Zn2GeSiSb4 (I-4)

Zn2GeSiSb4 was built from Zn2GeSiAs4 (I-4) by replacing As by Sb.

Method
Structure relaxed by r2SCAN in our DFT code. Also run on that structure: the hybrid HSE06 (VASP).

Computing times, on virtual CPUs of a shared AMD EPYC server
Method | k-points | One run
r2SCAN (our DFT code) | 6×6×6 | 1.8 min on 1 CPU
r2SCAN+D3(BJ) (our DFT code) | 6×6×6 | 46 s on 1 CPU
TASK (GPAW) | 6×6×6 | not given
HSE06 (VASP) | 3×3×3 | not given
PBE0 (our DFT code) | 3×3×3 | 84 s on 1 CPU
One run is the wall time to compute the 8-atom cell from scratch, at fixed geometry with those k-points, plus any analysis of its bands, orbitals and charges, which differs between methods.

Spin-orbit coupling is left out of the properties listed below, though the crystal holds Sb. For the thermal conductivity, force constants were fitted to randomly displaced supercells, with k-meshes of their own, for the phonons' Boltzmann equation with three-phonon, four-phonon and isotope scattering. The crystal is perfect, ordered and at its 0 K volume, and conduction and scattering by electrons are left out. With r2SCAN or PBEsol, half of about 90 measured crystals came within a fifth and nine in ten within a factor of 2, not counting the softest and most anharmonic, for which no value is given. A random alloy can conduct several times less than an ordered one, and tens of times less if its masses differ widely. A learned potential lacks long-range dipole forces, and is typically 10 to 25% from DFT.

Structure
data_Zn2GeSiSb4
_symmetry_space_group_name_H-M 'I-4'
_symmetry_Int_Tables_number 82
_cell_length_a 6.091
_cell_length_b 6.091
_cell_length_c 12.056
_cell_angle_alpha 90
_cell_angle_beta 90
_cell_angle_gamma 90
loop_
_atom_site_label
_atom_site_fract_x
_atom_site_fract_y
_atom_site_fract_z
Si1 0 0.5 0.25
Zn1 0 0 0
Zn2 0.5 0 0.25
Ge1 0 0 0.5
Sb1 0.2497 0.2546 0.3731

Stability
At 0 K, r2SCAN finds no imaginary vibration at the zone centre.

Properties
Method | Band gap (eV) | Formation energy (eV/atom) | Volume per atom (Å³) | Mean lattice thermal conductivity at 300 K (W/(m K))
r2SCAN | 0.38 | −0.038 | 27.96 | 17.2
HSE06 | 0.72 | n/a | n/a | n/a

In r2SCAN the gap is indirect; the valence edge is mainly Sb p. PBE0 typically makes a semiconductor's gap 0.5 eV too wide. The hybrid PBE0 in our DFT code disagrees on the band gap, giving 1.28 eV. Local-orbital optB88-vdW in the program CP2K disagrees on the band gap, giving 0.00 eV.